Cubic Tm4Fe7Ge6 from first principles

The starting structure is that of Er4Rh7Ge6 (Im-3m), with Er replaced by Tm, and Rh replaced by Fe.

VASP relaxed the atoms and the lattice in PBE, with PBE PAW potentials (Fe_pv, Ge_d, Tm_3), a 520 eV cutoff, Gaussian smearing of 0.1 eV and 5×5×5 k-points along the computed cell's own vectors. The spins are collinear and spin–orbit coupling is left out, so no moment has an orbital part. An atom's moment is the part within a sphere round it, so the atoms' moments needn't add up to the cell's. In a test, such moments on V to Ni lay typically 0.2 to 0.4 μB from measured ordered moments. In a test, a search of spin orders like the one below ended with antiparallel spins for three in four known antiferromagnets, and with parallel ones for seven in eight ferromagnets.

Computing times, on virtual CPUs of a shared server
Method | k-points | Work | Runs | Total CPU time
PBE (VASP) | 5×5×5 | 1 cell of 17 atoms, relaxed | 4 | 4.2 h
A total includes any relaxation, mostly from another method's geometry, and further runs for band edges, spin states, other properties or references, whose cells and meshes can differ.

The 4f electrons of Tm are frozen in the core, as in Tm³⁺, so no computed moment includes theirs. By Hund's rules the free ion has 7 μB, from spin and orbit together, and a crystal's field can lower that. The PBE formation energy is against the pure elements, each relaxed by the same method, and has no fitted corrections. In a test on known compounds, such values lay typically 0.05 eV per atom from measured enthalpies, and over 0.18 in one case of ten. It doesn't show whether the crystal is stable against other compounds.

Net spin moment of the 17-atom cell, without the 4f electrons of Tm: PBE gives 6.43 μB
Formation energy: PBE gives −0.412 eV/atom
Volume: PBE gives 15.88 Å³ per atom

In PBE the state given has antiparallel spins that don't cancel, and no gap or one of under 0.1 eV. Its spins started with sizes of 3 μB on Fe. The crystal was first relaxed from a start with parallel spins, and two other patterns of signs were then tried at that geometry. The first state is the one given. The nearest other had antiparallel spins that don't cancel, with a net moment of 2.06 μB for this cell, and lay 122 meV per atom of Fe above it. An order that wasn't tried may lie lower. The relaxation kept the symmetry of the atoms and their starting spins. Any distortions of under 0.02 Å were then averaged out.

The crystal is cubic, Im-3m (No. 229), with a = 8.143 Å. These and the sites are of the conventional cell, and the computed one has 17 atoms.

Element | Site | Position | Spin moment in PBE, without the 4f electrons of Tm (μB)
Fe | 12d | 0, 1/4, 1/2 | 1.60
Fe | 2a | 0, 0, 0 | −2.18
Ge | 12e | 0, 0, 0.3236 | −0.03
Tm | 8c | 1/4, 1/4, 1/4 | −0.19